Trigonal ZnGeTe2 from first principles

The starting structure is that of InTe (Fm-3m), with In replaced by equal parts of Zn and Ge in one ordered arrangement.

How was it computed?
The geometry is from PBEsol (Quantum ESPRESSO, 45 Ry cutoff) under symmetry constraints. Values from the machine-learned potential PET-MAD-S 1.6 and PBE (VASP) follow a separate relaxation.

Computing times, on virtual CPUs of a shared server
Method | k-points | One run
PBEsol (Quantum ESPRESSO) | 10×10×10 | 2.4 min on 2 CPUs
PBE (VASP) | 10×10×10 | not given
SCAN (GPAW) | 10×10×10 | not given
PET-MAD-S 1.6 | n/a | under 1 s on 1 CPU
One run is the wall time to compute the 4-atom cell from scratch, at fixed geometry with those k-points, plus any analysis of its bands, orbitals and charges, which differs between methods.

A machine-learned potential finds that this structure, once disturbed, distorts and gains at least 105 meV per atom. The density of states is a broadened average over interpolated bands, and can be 20% or more from the value at the Fermi level itself.

Where are the atoms?
data_ZnGeTe2
_symmetry_space_group_name_H-M 'R-3m'
_symmetry_Int_Tables_number 166
_cell_length_a 4.088
_cell_length_b 4.088
_cell_length_c 19.861
_cell_angle_alpha 90
_cell_angle_beta 90
_cell_angle_gamma 120
loop_
_atom_site_label
_atom_site_fract_x
_atom_site_fract_y
_atom_site_fract_z
Zn1 0 0 0.5
Ge1 0 0 0
Te1 0 0 0.2467

What does the calculation predict?
Formation energy (eV/atom): PBEsol gives −0.128, PET-MAD-S 1.6 gives −0.138, PBE gives −0.127
Volume per atom (Å³): PBEsol gives 23.95, PET-MAD-S 1.6 gives 24.97, PBE gives 25.47
Bulk modulus (GPa): PET-MAD-S 1.6 gives 53
Density of states at E_F (states/eV per atom): PBEsol gives 0.31, PBE gives 0.31
Shear modulus (GPa): PET-MAD-S 1.6 gives 31
Debye temperature from elasticity (K): PET-MAD-S 1.6 gives 247
Highest phonon at Γ (cm⁻¹): PET-MAD-S 1.6 gives 177

It has no band gap in PBEsol.

What is known of its stability?
At 0 K, local-orbital LDA in the program CP2K finds no imaginary vibration at the zone centre, though PET-MAD-S 1.6 finds it unstable, with imaginary vibration at the zone centre (down to 58i cm⁻¹).